Relaxed structures: FeNbS4

In FeNbS4, every S atom was replaced by Se or Te. Each began in the structure of FeNbS4, and the atoms and the lattice relaxed within its symmetry.

FeNbSe4 (P2/m), held on the lattice of FeNbS4, spin-polarized, relaxed in rev-vdW-DF2 (VASP):
{"group": "P2/m", "cell": {"a": 5.496, "b": 3.323, "c": 5.742, "beta": 91.4}, "sites": [["Fe", "1a", 0, 0, 0], ["Nb", "1e", 0.5, 0.5, 0], ["Se", "2m", 0.3154, 0, 0.7081], ["Se", "2n", 0.1463, 0.5, 0.2639]]}
